Crystal record: ZnZr3 (P-6m2)

ZnZr3 was modelled from MgZr3 (P-6m2) by replacing Mg by Zn.

Method
r2SCAN: meta-GGA DFT (our DFT code), gave the structure
HSE06: hybrid DFT (our DFT code), relaxed for itself

Computing times, on virtual CPUs of a shared AMD EPYC server
Method | k-points | One run
r2SCAN (our DFT code) | 15×15×4 | 52 s on 1 CPU
r2SCAN (VASP) | 15×15×4 | not given
r2SCAN (our DFT code, second run) | 15×15×4 | 35 s on 1 CPU
MS-PBEl (VASP) | 15×15×4 | not given
HSE06 (our DFT code) | 12×12×3 | 44 s on 4 CPUs
HISS+SOC (our DFT code) | 12×12×3 | 2.6 min on 12 CPUs
One run is the wall time to compute the 4-atom cell from scratch, at fixed geometry with those k-points, plus any analysis of its bands, orbitals and charges, which differs between methods.

The plasma energy is the unscreened one, from the bands' slopes on the Fermi surface, which was sampled on a fine grid of its own, and not on the k-mesh. It is not the plasmon's energy, which is shifted by transitions between bands. Among metals that have been measured, Drude fits to optical data mostly come within 10% of such values for simple and noble metals. They are up to about 40% lower for transition metals and their compounds, and lower still for strongly correlated ones. The mean over directions is a root mean square. The product ρλ of resistivity and mean free path follows from the Fermi surface alone, which was sampled on a fine grid of its own, and not on the k-mesh. It assumes one mean free path λ for all electrons, and gives neither ρ nor λ by itself. The smaller it is, the less resistivity a thin film's or wire's surfaces add. As a guide to real films it is rough: among metals that have been measured, fits to resistivity against thickness match it for some, and are larger for most, at times tenfold. The mean over directions is a harmonic one. HSE06 tends to make a metal's bands too wide and its moments too large, so a GGA is often nearer to measurement.

Structure
The crystal is hexagonal (P-6m2). Its primitive cell in fractional coordinates:
a, b, c = 3.174, 3.174, 9.881 Å; α, β, γ = 90°, 90°, 120°
Zn 0 0 0
Zr 0 0 0.5
Zr 0.3333 0.6667 0.2386
Zr 0.3333 0.6667 0.7614

Properties
Formation energy (eV/atom): r2SCAN gives 0.029, HSE06 gives 0.039
Volume per atom (Å³): r2SCAN gives 21.54, HSE06 gives 21.78
Drude plasma energy (mean over directions), in eV: r2SCAN gives 4.12
Resistivity times mean free path, ρλ (mean over directions), in 10⁻¹⁶ Ω m²: r2SCAN gives 11.5

It has no band gap in r2SCAN, and the states at the Fermi level are mainly Zr d. It has none in HSE06 or HISS+SOC either. LDA in the program VASP disagrees on the volume per atom, giving 19.94 Å³.

Stability
At 0 K, PBEsol in our DFT code finds an imaginary vibration in a supercell of 200 atoms, which may only come from too few k-points, though the hybrid HISS+SOC in our DFT code finds no imaginary vibration at the zone centre. In r2SCAN it is unstable against its elements.